Crystal record: GeSiC3 (Imm2)

The starting structure is that of C (Fd-3m), with 1/5 of the C replaced by Si and 1/5 of the C replaced by Ge in one ordered arrangement.

Method
We optimised the atoms and lattice with plane-wave r2SCAN in VASP, keeping the symmetry. For comparison we relaxed it with the machine-learned potential PET-OMat-S.

Computing times, on virtual CPUs of a shared Intel Xeon server
Method | k-points | One run
r2SCAN (VASP) | 12×12×12 | not given
r2SCAN (GPAW) | 12×12×12 | 24 min on 8 CPUs
rMS-RPBEl (VASP) | 12×12×12 | not given
PET-OMat-S | n/a | under 1 s on 1 CPU
One run is the wall time to compute the 10-atom cell from scratch, at fixed geometry with those k-points, plus any analysis of its bands, orbitals and charges, which differs between methods.

The formation energy's elemental references include diamond-cubic C. The density of states is a broadened average over interpolated bands, and can be 20% or more from the value at the Fermi level itself. The k-mesh alone can make changes of about 3% in the density of states, so its trend here is hardly resolved.

Structure
The crystal is orthorhombic (Imm2). Its primitive cell in POSCAR format:
GeSiC3
1.0
-2.8019 0 0
0 0 -4.3948
1.401 -8.0855 -2.1974
C Si Ge
6 2 2
Direct
0.1204 0.9206 0.2409
0.6244 0.1145 0.2488
0.6976 0.2654 0.3952
0.3024 0.6606 0.6048
0.8796 0.1614 0.7591
0.3756 0.3633 0.7512
0.2018 0.5327 0.4036
0.7982 0.9363 0.5964
0.5 0.4153 0
0 0.8798 0

Stability
At 0 K, PET-OMat-S finds no imaginary vibration in a supercell of 80 atoms. In r2SCAN it is unstable against its elements.

Properties
Method | Formation energy (eV/atom) | Volume per atom (Å³) | Bulk modulus (GPa) | Density of states at E_F (states/eV per atom)
r2SCAN | 0.490 | 9.96 | n/a | 0.07
PET-OMat-S | 0.513 | 10.15 | 185 | n/a

It has no band gap in r2SCAN, and the states at the Fermi level are mainly C p and Ge p.